Relaxed structures: Ba3SrTa2O9

In Ba3SrTa2O9, every Sr atom was replaced by Ca, Sn or Pb. Each began in the structure of Ba3SrTa2O9, and the atoms and the lattice relaxed within its symmetry.

Ba3CaTa2O9 (P63/mmc), unstable to distortion according to a learned potential, relaxed in r2SCAN (VASP):
{"group": "P6_3/mmc", "cell": {"a": 6.006, "c": 15.018}, "sites": [["Ba", "2b", 0, 0, 0.25], ["Ba", "4f", "1/3", "2/3", 0.609], ["Ca", "2a", 0, 0, 0], ["O", "6h", 0.0358, 0.5179, 0.25], ["O", "12k", 0.1731, 0.3462, 0.0928], ["Ta", "4f", "1/3", "2/3", 0.1524]]}

Ba3CaTa2O9 (P63/mmc), unstable to distortion according to a learned potential, relaxed in PBEsol (VASP):
{"group": "P6_3/mmc", "cell": {"a": 5.954, "c": 15.01}, "sites": [["Ba", "2b", 0, 0, 0.25], ["Ba", "4f", "1/3", "2/3", 0.6119], ["Ca", "2a", 0, 0, 0], ["O", "6h", 0.0327, 0.5163, 0.25], ["O", "12k", 0.1714, 0.3427, 0.0938], ["Ta", "4f", "1/3", "2/3", 0.1527]]}

Ba3SnTa2O9 (P63/mmc), unstable to distortion according to a learned potential, relaxed in PBEsol (VASP):
{"group": "P6_3/mmc", "cell": {"a": 5.94, "c": 15.843}, "sites": [["Ba", "2b", 0, 0, 0.25], ["Ba", "4f", "1/3", "2/3", 0.6227], ["O", "6h", 0.0321, 0.516, 0.25], ["O", "12k", 0.1693, 0.3386, 0.1034], ["Sn", "2a", 0, 0, 0], ["Ta", "4f", "1/3", "2/3", 0.1573]]}

Ba3PbTa2O9 (P63/mmc), unstable to distortion according to a learned potential, relaxed in PBEsol (VASP):
{"group": "P6_3/mmc", "cell": {"a": 5.958, "c": 16.186}, "sites": [["Ba", "2b", 0, 0, 0.25], ["Ba", "4f", "1/3", "2/3", 0.6277], ["O", "6h", 0.0322, 0.5161, 0.25], ["O", "12k", 0.1702, 0.3404, 0.1063], ["Pb", "2a", 0, 0, 0], ["Ta", "4f", "1/3", "2/3", 0.1588]]}
